Relaxed structures: BaMnZnSe3

In BaMnZnSe3, one Se atom in 18 (6-fold site) was replaced by S or Sb. All runs used one cell of 36 atoms, in which the atoms and the lattice relaxed.

BaMnZnSe3 (Cmcm), spin-polarized, not the ground state, relaxed in r2SCAN:
{"group": "Cmcm", "cell": {"a": 4.13, "b": 14.061, "c": 10.381}, "sites": [["Ba", "4c", 0, 0.2483, 0.25], ["Mn", "4a", 0, 0, 0], ["Se", "4c", 0, 0.0682, 0.75], ["Se", "8f", 0, 0.3723, 0.5564], ["Zn", "4c", 0, 0.4687, 0.75]]}

BaMnZnSe3 (Cmcm), spin-polarized, not the ground state, relaxed in PBEsol:
{"group": "Cmcm", "cell": {"a": 4.074, "b": 13.826, "c": 10.163}, "sites": [["Ba", "4c", 0, 0.2458, 0.25], ["Mn", "4a", 0, 0, 0], ["Se", "4c", 0, 0.0706, 0.75], ["Se", "8f", 0, 0.3718, 0.5528], ["Zn", "4c", 0, 0.4698, 0.75]]}

S substituting for Se (6-fold site) in BaMnZnSe3 (Cmcm), 1 in 18, spin-polarized, not the ground state, relaxed in r2SCAN:
36
Lattice="6.1836 7.0199 -0.0111 -6.1836 7.0199 -0.0111 0 -0.0162 10.3661" pbc="T T T"
Mn 2.061 7.017 -0.005
Se -4.122 8.809 0.57
Se 0 8.804 0.576
Se 4.123 8.804 0.576
Ba -0.001 3.477 2.589
Se -2.067 6.05 2.597
Se 2.061 6.055 2.582
Zn -4.122 7.454 2.573
Zn -0.005 7.454 2.588
Zn 4.127 7.454 2.588
Ba -2.06 10.497 2.578
Ba 2.061 10.496 2.599
Se 0.006 13.07 2.585
Se -4.122 8.8 4.592
Se -0.002 8.812 4.595
Se 4.125 8.812 4.595
Mn -6.118 6.96 5.191
Mn -2.127 6.96 5.191
Mn 2.061 7.037 5.167
Se -0.007 5.222 5.748
Se 4.129 5.222 5.748
S -4.122 5.304 5.821
Ba -2.08 3.543 7.702
Ba 0.018 10.562 7.691
Se -0.003 0.952 7.775
Ba 2.061 3.525 7.765
Zn -4.122 6.569 7.753
Zn -0.001 6.572 7.763
Zn 4.123 6.572 7.763
Se -2.058 7.972 7.763
Se 2.061 7.967 7.768
Se -4.122 5.207 9.757
Se -0.01 5.203 9.764
Se 4.133 5.203 9.764
Mn -2.061 6.999 10.348
Mn -0.001 14.019 10.337

S substituting for Se (6-fold site) in BaMnZnSe3 (Cmcm), 1 in 18, spin-polarized, not the ground state, relaxed in PBEsol:
36
Lattice="6.0997 6.904 -0.0108 -6.0997 6.904 -0.0108 0 -0.0158 10.1468" pbc="T T T"
Mn 2.033 6.901 -0.003
Se -4.066 8.674 0.519
Se 0.004 8.671 0.527
Se 4.062 8.671 0.527
Ba -0.002 3.385 2.533
Se -2.038 5.918 2.539
Se 2.033 5.92 2.526
Zn -4.066 7.316 2.515
Zn -0.003 7.315 2.53
Zn 4.069 7.315 2.53
Ba -2.032 10.289 2.522
Se 0.005 12.822 2.528
Ba 2.033 10.293 2.56
Se -4.066 8.661 4.529
Se -0.008 8.667 4.535
Se 4.074 8.667 4.535
Mn -6.029 6.836 5.082
Mn -2.104 6.836 5.082
Mn 2.033 6.925 5.057
Se -0.006 5.128 5.589
Se 4.072 5.128 5.589
S -4.066 5.21 5.667
Ba -2.053 3.519 7.542
Ba 0.02 10.423 7.531
Se -0.004 0.972 7.61
Ba 2.033 3.502 7.6
Zn -4.066 6.481 7.592
Zn -0.001 6.478 7.598
Zn 4.067 6.478 7.598
Se -2.029 7.876 7.599
Se 2.033 7.868 7.605
Se -4.066 5.116 9.589
Se -0.012 5.109 9.594
Se 4.079 5.109 9.594
Mn -2.032 6.886 10.128
Mn 6.098 6.886 10.128

Sb substituting for Se (6-fold site) in BaMnZnSe3 (Cmcm), 1 in 18, spin-polarized, not the ground state, relaxed in r2SCAN:
36
Lattice="6.166 7.0747 0.0568 -6.166 7.0747 0.0568 0 0.0832 10.4618" pbc="T T T"
Mn 0.018 0.02 0.002
Mn -2.073 7.095 0.059
Se 0.002 8.863 0.644
Se 4.109 8.863 0.644
Se -4.111 8.901 0.656
Ba -0.007 3.542 2.6
Se -2.057 6.146 2.637
Ba 2.055 10.598 2.588
Se 2.055 6.12 2.701
Zn 0 7.523 2.676
Zn 4.11 7.523 2.676
Zn -4.111 7.558 2.695
Ba -2.048 10.617 2.657
Se 0.002 13.221 2.693
Se -0.009 8.889 4.674
Se 4.119 8.889 4.674
Se -4.111 8.974 4.67
Mn -0.032 0.096 5.22
Mn 2.055 7.116 5.293
Mn -2.023 7.171 5.277
Sb -4.111 5.231 5.698
Se -0.065 5.332 5.904
Se 4.176 5.332 5.904
Se 0.009 1.038 7.858
Ba 2.055 3.63 7.881
Zn -4.111 6.642 7.853
Zn -0.021 6.697 7.911
Zn 4.132 6.697 7.911
Se -2.065 8.112 7.915
Se 2.055 8.077 7.884
Ba -2.054 3.583 8.067
Ba -0.002 10.658 8.124
Se 0.021 5.359 9.939
Se 4.09 5.359 9.939
Se -4.111 5.393 9.975
Mn 2.055 7.129 10.514

Sb substituting for Se (6-fold site) in BaMnZnSe3 (Cmcm), 1 in 18, spin-polarized, not the ground state, relaxed in PBEsol:
36
Lattice="6.1024 6.9445 0.0482 -6.1024 6.9445 0.0482 0 0.0711 10.181" pbc="T T T"
Se -4.068 8.744 0.599
Se -0.02 8.717 0.582
Se 4.089 8.717 0.582
Ba 2.034 10.348 2.498
Ba -0.004 3.448 2.564
Se -2.042 6.008 2.561
Se 2.034 5.988 2.599
Zn -4.068 7.413 2.636
Zn -0.001 7.375 2.603
Zn 4.07 7.375 2.603
Ba -2.03 10.393 2.613
Se 0.008 12.952 2.609
Se -0.014 8.722 4.608
Se 4.083 8.722 4.608
Se -4.068 8.815 4.604
Mn -2.008 7.001 5.131
Mn 6.076 7.001 5.131
Mn 2.034 6.948 5.153
Sb -4.068 5.142 5.464
Se -0.002 5.203 5.692
Se 4.07 5.203 5.692
Se 0.005 1.023 7.646
Zn -4.068 6.518 7.621
Ba 2.034 3.57 7.693
Zn -0.001 6.581 7.682
Zn 4.07 6.581 7.682
Se -2.039 7.968 7.694
Se 2.034 7.977 7.684
Ba -2.018 3.566 7.78
Ba -0.017 10.51 7.829
Se 0.007 5.248 9.708
Se 4.061 5.248 9.708
Se -4.068 5.28 9.734
Mn 0.011 0.096 10.178
Mn -2.046 7.04 10.226
Mn 2.034 7 10.218
